Crystal record: Cs2Ba2Cl5Br (Cmmm)

This crystal was derived from Cs2Pb2Cl5Br (Cmmm; itself made from CsPbCl3 by substitution) by replacing Pb by Ba.

GPAW relaxed the cell in PBEsol, with GPAW's PBE PAW data sets, plane waves to 550 eV, Gaussian smearing of 0.02 eV. That geometry also served for the hybrid HSE06@PBE (GPAW) and r2SCAN (VASP). A copy was also relaxed with the machine-learned potential PET-OMAD-S.

Computing times, on virtual CPUs of a shared server
Method | k-points | One run
PBEsol (GPAW) | 3×3×4 | 2.7 min on 2 CPUs
r2SCAN (VASP) | 3×3×4 | not given
HSE06@PBE (GPAW) | 2×2×3 | 1.7 min on 4 CPUs
PET-OMAD-S | n/a | under 1 s on 1 CPU
One run is the wall time to compute the 10-atom cell from scratch, at fixed geometry with those k-points, plus any analysis of its bands, orbitals and charges, which differs between methods.

A machine-learned potential finds that this structure, once disturbed, distorts and gains at least 37 meV per atom. The formation energy's elemental references include the Br2 molecule.

Band gap (eV): PBEsol gives 4.48, HSE06@PBE gives 5.70, r2SCAN gives 5.18
Formation energy (eV/atom): PBEsol gives −2.285, PET-OMAD-S gives −2.258
Volume per atom (Å³): PBEsol gives 42.88, PET-OMAD-S gives 42.77
Harmonic-mean electron mass (m_e): PBEsol gives 0.453

In PBEsol the gap is nearly direct; the valence edge is mainly Br p and Cl p; the conduction edge is mainly Cl s and Cs s.

At 0 K, PET-OMAD-S finds it unstable, with imaginary vibration at the zone centre (down to 45i cm⁻¹).

The crystal is orthorhombic, Cmmm (No. 65), with a = 11.926 Å, b = 12.354 Å, c = 5.822 Å. Its sites are Cl 2d (0, 0, 1/2), 4f (1/4, 1/4, 1/2), 4i (0, 0.1949, 0); Br 2c (0, 1/2, 1/2); Cs 4g (0.2058, 0, 0); Ba 4j (0, 0.2462, 1/2). Cs has 4 Cl at 3.44 to 3.81 Å; Ba has 1 Br at 3.13 and 5 Cl at 2.98 to 3.04 Å.